Monoclinic CaIrCoSi2 from first principles

CaIrCoSi2 was derived from CaIrCoSi2 (I-4m2) by rearranging the Co and Ir atoms into a pattern of space group C2.

Method
The geometry is from r2SCAN (VASP, 450 eV cutoff) under symmetry constraints. Values from PBEsol (VASP) and the machine-learned potential MACE-MPA-0 follow a separate relaxation.

Computing times, on virtual CPUs of a shared Intel Xeon server
Method | k-points | One run
r2SCAN (VASP) | 7×7×7 | not given
r2SCAN (GPAW) | 7×7×7 | 39 min on 8 CPUs
PBEsol (VASP) | 7×7×7 | not given
MACE-MPA-0 | n/a | under 1 s on 1 CPU
PBEsol+DMFT (w2dynamics) | 8×6×8 | not given
One run is the wall time to compute the 15-atom cell from scratch, at fixed geometry with those k-points, plus any analysis of its bands, orbitals and charges, which differs between methods. DMFT's k-points and times are for primitive cells, which can have fewer atoms, and one run covers its bands and all the iterations of its loop.

The properties listed below are for a state with no moment on Co. The density of states is a broadened average over interpolated bands, and can be 20% or more from the value at the Fermi level itself.

Properties
Formation energy (eV/atom): r2SCAN gives −0.793, PBEsol gives −0.815, MACE-MPA-0 gives −0.775
Volume per atom (Å³): r2SCAN gives 15.82, PBEsol gives 15.56, MACE-MPA-0 gives 16.01
Bulk modulus (GPa): MACE-MPA-0 gives 116
Density of states within 0.4 eV of E_F (states/eV per atom): r2SCAN gives 0.38, PBEsol gives 0.43

It has no band gap in r2SCAN. Dynamical mean-field theory (PBEsol+DMFT in w2dynamics; U = 7.3 eV and J = 0.88 eV on Co d) describes the paramagnet at 600 K. Such results depend on U and J. The paramagnet is a Fermi liquid. It has a mass enhancement of 1.2 and no large unscreened d moment.

Stability
At 0 K, MACE-MPA-0 finds no imaginary vibration in a supercell of 60 atoms. In r2SCAN another ordering, of space group F222, lies 2 meV/atom lower.

Structure
The crystal is monoclinic (C2). Its primitive cell in POSCAR format:
CaIrCoSi2
1.0
-3.9986 -3.9986 -0.0005
1.9996 1.9996 4.9679
-3.9739 7.9725 0.0003
Si Ca Co Ir
6 3 3 3
Direct
0.3646 0.741 0.988
0.6986 0.7396 0.6731
0.0475 0.7429 0.3389
0.9745 0.2604 0.6731
0.2913 0.2571 0.3389
0.6233 0.259 0.988
0.9989 0 0.9977
0.3337 0 0.6675
0.6674 0 0.3349
0.9154 0.5 0.8309
0.2528 0.5 0.5056
0.4154 0.5 0.8309
0.5816 0.5 0.1631
0.7532 0.5 0.5064
0.0816 0.5 0.1632